Relaxed structures: EuI2

In EuI2, one I atom in 16 (4-fold site) was replaced by S, Cl or Te. All runs used one cell of 24 atoms, in which the atoms and the lattice relaxed.

EuI2 (P21/c), spin-polarized, relaxed in r2SCAN:
{"group": "P2_1/c", "cell": {"a": 7.724, "b": 8.24, "c": 7.966, "beta": 98.77}, "sites": [["Eu", "4e", 0.2131, 0.5533, 0.8075], ["I", "4e", 0.0739, 0.2308, 0.006], ["I", "4e", 0.4079, 0.616, 0.2074]]}

S substituting for I (4-fold site) in EuI2 (P21/c), 1 in 16, spin-polarized, relaxed in PBEsol:
24
Lattice="6.3091 0.0344 7.5592 -7.4099 7.9933 0.0733 -7.3812 -7.9646 -0.0233" pbc="T T T"
S -7.084 -6.092 0.005
I -6.793 1.838 0.084
Eu -9.032 -4.533 1.301
Eu -9.162 3.569 1.581
I -4.577 5.002 1.566
I -4.679 -3.184 1.744
Eu 1.168 -0.14 1.977
I -3.293 0.848 2.165
I -10.636 0.903 2.282
Eu -6.186 -0.454 2.371
I -1.002 -2.143 3.741
I -8.556 -2.119 3.79
I 0.06 2.223 3.83
I -7.302 2.176 3.881
Eu -2.252 0.456 5.232
I 2.243 -0.92 5.348
I -5.182 -0.775 5.456
Eu -9.649 0.607 5.525
I -3.838 -4.7 5.795
I -3.853 3.111 6.061
Eu 0.663 4.502 6.142
Eu 0.553 -3.827 6.314
I -1.66 -1.758 7.545
I -1.736 6.166 7.577

S substituting for I (4-fold site) in EuI2 (P21/c), 1 in 16, spin-polarized, relaxed in r2SCAN:
24
Lattice="6.5074 0.0317 7.7253 -7.6658 8.1317 0.0907 -7.6231 -8.0907 -0.0122" pbc="T T T"
S -7.348 -6.178 0.015
I -7.073 1.908 0.108
Eu -9.335 -4.603 1.329
Eu -9.504 3.657 1.645
I -4.698 5.112 1.585
I -4.817 -3.203 1.772
Eu 1.223 -0.114 1.995
I -3.444 0.913 2.24
Eu -6.378 -0.436 2.426
I -11.037 0.962 2.373
I -1.017 -2.144 3.818
I -8.794 -2.121 3.887
I 0.016 2.232 3.919
I -7.617 2.196 4.002
Eu -2.362 0.461 5.359
I 2.338 -0.963 5.512
I -5.331 -0.815 5.556
Eu -10.014 0.604 5.691
I -4.007 -4.816 5.961
I -4.032 3.132 6.241
Eu 0.701 4.565 6.283
Eu 0.581 -3.915 6.465
I -1.682 -1.806 7.711
I -1.748 6.246 7.751

Cl substituting for I (4-fold site) in EuI2 (P21/c), 1 in 16, spin-polarized, relaxed in PBEsol:
24
Lattice="6.3554 -0.049 7.5972 -7.4744 8.0908 -0.0051 -7.378 -8 0.0167" pbc="T T T"
I -6.841 1.88 0.017
I -7.993 6.366 0.008
Eu -9.106 -4.462 1.375
Eu -9.199 3.659 1.466
I -4.644 4.902 1.587
I -4.695 -3.209 1.708
I -3.29 0.85 2.13
I -10.689 0.941 2.205
Eu -6.197 -0.442 2.349
Eu 1.313 -0.501 2.407
I 0.087 2.172 3.74
I -8.583 -2.157 3.795
I -1.093 -2.227 3.813
I -7.333 2.221 3.835
Eu -2.292 0.467 5.228
Eu -9.685 0.575 5.366
I 2.266 -0.973 5.477
I -5.204 -0.811 5.454
I -3.838 -4.842 5.898
I -3.842 3.181 5.99
Eu 0.651 4.47 6.106
Eu 0.64 -3.74 6.258
Cl -0.737 -6.012 7.521
I -1.662 -1.805 7.572

Cl substituting for I (4-fold site) in EuI2 (P21/c), 1 in 16, spin-polarized, relaxed in r2SCAN:
24
Lattice="6.5732 -0.0715 7.7696 -7.7607 8.2436 -0.003 -7.6374 -8.1296 0.0454" pbc="T T T"
I -7.153 1.966 0.029
I -8.222 6.495 0.019
Eu -9.453 -4.52 1.427
Eu -9.582 3.752 1.513
I -4.787 5.009 1.611
I -4.844 -3.233 1.739
I -3.448 0.9 2.204
I -11.131 1.001 2.3
Eu -6.403 -0.427 2.411
Eu 1.401 -0.546 2.514
I 0.04 2.167 3.809
I -1.105 -2.256 3.906
I -8.848 -2.168 3.905
I -7.669 2.23 3.952
Eu -2.409 0.464 5.357
Eu -10.078 0.58 5.527
I 2.371 -1.033 5.622
I -5.36 -0.862 5.564
I -4.028 -4.973 6.081
I -4.041 3.196 6.163
Eu 0.686 4.53 6.239
Eu 0.673 -3.834 6.412
Cl -0.825 -6.064 7.686
I -1.685 -1.866 7.755

Te substituting for I (4-fold site) in EuI2 (P21/c), 1 in 16, spin-polarized, relaxed in PBEsol:
24
Lattice="6.3411 0.0152 7.6331 -7.4663 8.0354 0.0696 -7.4659 -8.0348 0.0374" pbc="T T T"
Te -6.92 -6.207 0.076
I -6.878 1.834 0.097
Eu -9.183 -4.524 1.45
Eu -9.257 3.565 1.573
I -4.624 4.984 1.587
I -4.653 -3.081 1.665
Eu 1.212 -0.351 2.252
I -3.387 0.926 2.279
Eu -6.26 -0.441 2.419
I -10.79 0.917 2.365
I -1.114 -2.17 3.808
I -8.626 -2.17 3.859
I -7.416 2.197 3.914
I -0.001 2.195 3.911
Eu -2.344 0.448 5.328
I 2.252 -0.942 5.382
I -5.237 -0.889 5.473
Eu -9.779 0.498 5.487
I -3.966 -4.878 6.028
I -3.921 3.098 6.136
Eu 0.64 4.486 6.204
Eu 0.616 -3.663 6.269
I -1.718 -1.801 7.651
I -1.737 6.16 7.669

Te substituting for I (4-fold site) in EuI2 (P21/c), 1 in 16, spin-polarized, relaxed in r2SCAN:
24
Lattice="6.5429 0.0202 7.7878 -7.7298 8.1727 0.0976 -7.727 -8.1698 0.0525" pbc="T T T"
Te -7.223 -6.295 0.098
I -7.167 1.901 0.132
Eu -9.521 -4.591 1.493
Eu -9.615 3.643 1.646
I -4.749 5.113 1.612
I -4.791 -3.094 1.689
Eu 1.273 -0.333 2.288
I -3.546 0.992 2.359
Eu -6.459 -0.428 2.484
I -11.211 0.977 2.479
I -1.124 -2.175 3.883
I -8.883 -2.172 3.957
I -7.739 2.209 4.035
I -0.056 2.209 4.012
I 2.347 -0.997 5.483
Eu -2.463 0.45 5.455
I -5.395 -0.937 5.58
Eu -10.165 0.496 5.659
I -4.158 -4.993 6.187
I -4.114 3.114 6.316
Eu 0.674 4.556 6.342
Eu 0.637 -3.753 6.412
I -1.749 -1.841 7.814
I -1.768 6.228 7.84
